Relaxed structures: CoCuSi2

Films of CoCuSi2 with (010) faces were cut to different thicknesses. Each has the bulk's composition, and bare surfaces. Indices refer to the conventional cell of the ordered crystal (Pmc21). The in-plane lattice was held at the bulk's, and all atoms relaxed.

CoCuSi2 (Pmc21), relaxed in PBEsol (GPAW):
{"group": "Pmc2_1", "cell": {"a": 3.375, "b": 5.647, "c": 5.144}, "sites": [["Co", "2a", 0, 0.0652, 0.5124], ["Cu", "2b", 0.5, 0.4358, 0.4952], ["Si", "2a", 0, 0.3133, 0.1708], ["Si", "2b", 0.5, 0.1433, 0.8217]]}

The (010) surface of CoCuSi2 (Pmc21), 5.6 Å film, relaxed in PBEsol (GPAW):
8
Lattice="5.1465 0 0 0 3.3728 0 0 0 17.9127" pbc="T T F"
Cu 4.981 1.686 6.753
Si 3.409 0 7.162
Si 1.758 1.686 8.126
Co 0.145 0 8.554
Co 2.718 0 9.359
Si 4.331 1.686 9.786
Si 0.836 0 10.751
Cu 2.408 1.686 11.16

The (010) surface of CoCuSi2 (Pmc21), 11.3 Å film, relaxed in PBEsol (GPAW):
16
Lattice="5.1465 0 0 0 3.3728 0 0 0 23.548" pbc="T T F"
Cu 4.946 1.686 6.766
Si 3.361 0 7.14
Si 1.721 1.686 8.141
Co 0.098 0 8.567
Co 2.685 0 9.332
Si 4.264 1.686 9.767
Si 0.924 0 10.714
Cu 2.587 1.686 11.422
Cu 0.014 1.686 12.126
Si 3.497 0 12.834
Si 1.69 1.686 13.781
Co 0.112 0 14.216
Co 2.672 0 14.981
Si 4.295 1.686 15.407
Si 0.788 0 16.408
Cu 2.373 1.686 16.782

The (010) surface of CoCuSi2 (Pmc21), 16.9 Å film, relaxed in PBEsol (GPAW):
24
Lattice="5.1465 0 0 0 3.3728 0 0 0 29.1832" pbc="T T F"
Cu 4.931 1.686 6.757
Si 3.346 0 7.138
Si 1.709 1.686 8.135
Co 0.086 0 8.556
Co 2.673 0 9.327
Si 4.253 1.686 9.76
Si 0.909 0 10.706
Cu 2.574 1.686 11.41
Cu 0.002 1.686 12.127
Si 3.483 0 12.82
Si 1.679 1.686 13.779
Co 0.089 0 14.228
Co 2.663 0 14.955
Si 4.252 1.686 15.405
Si 0.909 0 16.363
Cu 2.575 1.686 17.056
Cu 0 1.686 17.773
Si 3.482 0 18.477
Si 1.68 1.686 19.423
Co 0.099 0 19.856
Co 2.659 0 20.627
Si 4.282 1.686 21.048
Si 0.773 0 22.046
Cu 2.358 1.686 22.426
